Relaxed structures: AlGa5P6

In AlGa5P6, every Ga atom was replaced by B or In. Each began in the structure of AlGa5P6, and the atoms and the lattice relaxed within its symmetry.

AlB5P6 (Cm), relaxed in PBE (Quantum ESPRESSO):
{"group": "Cm", "cell": {"a": 5.777, "b": 10.017, "c": 5.768, "beta": 109.45}, "sites": [["Al", "2a", 0.0021, 0, 0.9973], ["B", "2a", 0.4964, 0, 0.5017], ["B", "4b", 0.0005, 0.335, 0.9982], ["B", "4b", 0.0007, 0.1722, 0.5014], ["P", "2a", 0.088, 0.5, 0.8654], ["P", "2a", 0.1326, 0, 0.4121], ["P", "4b", 0.1233, 0.3346, 0.3714], ["P", "4b", 0.1409, 0.1884, 0.8658]]}

AlIn5P6 (Cm), relaxed in PBE (Quantum ESPRESSO):
{"group": "Cm", "cell": {"a": 7.193, "b": 12.464, "c": 7.193, "beta": 109.44}, "sites": [["Al", "2a", 0, 0, 0.001], ["In", "2a", 0.0004, 0.5, 0.4993], ["In", "4b", 0.4999, 0.1673, 0.0003], ["In", "4b", 0.4999, 0.337, 0.4996], ["P", "2a", 0.3561, 0, 0.1184], ["P", "2a", 0.38, 0.5, 0.6461], ["P", "4b", 0.3757, 0.1681, 0.6228], ["P", "4b", 0.3813, 0.3429, 0.1198]]}

AlIn5P6 (Cm), held on the lattice of AlGa5P6, relaxed in PBE (Quantum ESPRESSO):
{"group": "Cm", "cell": {"a": 6.74, "b": 11.674, "c": 6.74, "beta": 109.47}, "sites": [["Al", "2a", 0.4956, 0.5, 0.004], ["In", "2a", 0.0136, 0.5, 0.5008], ["In", "4b", 0.0066, 0.1622, 0.4964], ["In", "4b", 0.4888, 0.1681, 0.0007], ["P", "2a", 0.3502, 0, 0.1212], ["P", "2a", 0.3918, 0.5, 0.651], ["P", "4b", 0.3702, 0.3439, 0.1172], ["P", "4b", 0.3838, 0.1684, 0.6221]]}
